Computed properties of YAgSTe (P21)

This crystal was derived from YAgSSe (P21) by replacing Se by Te.

How was it computed?
The geometry is from r2SCAN (VASP, 450 eV cutoff) under symmetry constraints. Single-point runs followed with the hybrid HSE06 (VASP). Values from PBEsol (VASP) and the machine-learned potential MACE-MPA-0+D3(BJ) follow a separate relaxation.

Computing times, on virtual CPUs of a shared Intel Xeon server
Method | k-points | One run
r2SCAN (VASP) | 7×4×4 | 4.1 min on 2 CPUs
PBEsol (VASP) | 7×4×4 | 4.1 min on 1 CPU
r2SCAN+rVV10 (VASP) | 7×4×4 | 8.9 min on 1 CPU
HSE06 (VASP) | 4×2×2 | 4.9 min on 8 CPUs
RS-DDH (VASP) | 4×2×2 | 3.6 min on 8 CPUs
MACE-MPA-0+D3(BJ) | n/a | under 1 s on 1 CPU
One run is the wall time to compute the 8-atom cell from scratch, at fixed geometry with those k-points, plus any analysis of its bands, orbitals and charges, which differs between methods. One run of RS-DDH (VASP) leaves out the run for its permittivity.

Spin-orbit coupling is left out of the properties listed below, though the crystal holds Te. The formation energy's elemental references include the S8 molecule.

Where are the atoms?
The crystal is monoclinic (P21). Its primitive cell in extended XYZ format, in Å:
8
Lattice="4.3626 0 -0.0286 0 6.8668 0 -0.1812 0 6.8732" pbc="T T T"
S 1.003 5.439 3.755
S 3.178 2.006 3.089
Te 1.082 1.375 6.472
Te 3.099 4.809 0.373
Y 0.949 3.316 2.001
Y 3.232 6.749 4.844
Ag 4.304 0.085 1.675
Ag -0.122 3.518 5.169

What is known of its stability?
At 0 K, PBEsol finds no imaginary vibration at the zone centre.

What does the calculation predict?
Property | r2SCAN | HSE06 | PBEsol | MACE-MPA-0+D3(BJ)
Band gap (eV) | 1.12 | 1.52 | 0.72 | n/a
Formation energy (eV/atom) | −1.317 | n/a | −1.122 | −1.170
Volume per atom (Å³) | 25.73 | n/a | 24.51 | 24.65
Bulk modulus (GPa) | 56 | n/a | 58 | 56
Harmonic-mean electron mass (m_e) | 0.462 | n/a | 0.397 | n/a
Harmonic-mean hole mass (m_e) | 0.48 | n/a | 0.40 | n/a

In r2SCAN the gap is nearly direct; the conduction edge is mainly Y d and Ag s. MS0 in the program VASP has no result, as its relaxation didn't settle in 14 steps.